Crystal record: Ti3Rh2Pd (P4/mmm)

The starting structure is a calculated one from the Alexandria database (agm003420066).

Method
We optimised the atoms and lattice with plane-wave r2SCAN in our DFT code, keeping the symmetry. We then ran the hybrid HSE06 (our DFT code) on the result. For comparison we relaxed it with PBEsol (our DFT code) and the machine-learned potential MACE-MPA-0.

Computing times, on virtual CPUs of a shared AMD EPYC server
Method | k-points | One run
r2SCAN (our DFT code) | 12×12×4 | 51 s on 1 CPU
r2SCAN (VASP) | 12×12×4 | not given
PBEsol (our DFT code) | 12×12×4 | 34 s on 1 CPU
r2SCAN+rVV10 (our DFT code) | 12×12×4 | 40 s on 1 CPU
rMS-RPBEl (VASP) | 12×12×4 | not given
HSE06 (our DFT code) | 11×11×4 | 55 s on 6 CPUs
HSE12s (our DFT code) | 11×11×4 | 63 s on 6 CPUs
MACE-MPA-0 | n/a | under 1 s on 1 CPU
One run is the wall time to compute the 6-atom cell from scratch, at fixed geometry with those k-points, plus any analysis of its bands, orbitals and charges, which differs between methods.

HSE06 tends to make a metal's bands too wide and its moments too large, so a GGA is often nearer to measurement. The density of states is a broadened average over interpolated bands, and can be 20% or more from the value at the Fermi level itself.

Structure
data_Ti3Rh2Pd
_symmetry_space_group_name_H-M 'P4/mmm'
_symmetry_Int_Tables_number 123
_cell_length_a 2.935
_cell_length_b 2.935
_cell_length_c 10.443
_cell_angle_alpha 90
_cell_angle_beta 90
_cell_angle_gamma 90
loop_
_atom_site_label
_atom_site_fract_x
_atom_site_fract_y
_atom_site_fract_z
Ti1 0 0 0
Ti2 0 0 0.3238
Rh1 0.5 0.5 0.1563
Pd1 0.5 0.5 0.5

Properties
Property | Method and value
Formation energy (eV/atom) | r2SCAN gives −0.706, PBEsol gives −0.680, MACE-MPA-0 gives −0.681
Volume per atom (Å³) | r2SCAN gives 15.00, PBEsol gives 14.67, MACE-MPA-0 gives 15.22
Bulk modulus (GPa) | PBEsol gives 194, MACE-MPA-0 gives 170
Density of states at E_F (states/eV per atom) | r2SCAN gives 1.25, HSE06 gives 0.98, PBEsol gives 1.33
Shear modulus (GPa) | PBEsol gives 47, MACE-MPA-0 gives 43
Debye temperature from elasticity (K) | PBEsol gives 322, MACE-MPA-0 gives 310
Highest phonon at Γ (cm⁻¹) | PBEsol gives 278, MACE-MPA-0 gives 258

It has no band gap in r2SCAN, and the states at the Fermi level are mainly Ti d. It has none in HSE06 or HSE12s either.

Stability
At 0 K, PBEsol finds no imaginary vibration at the zone centre.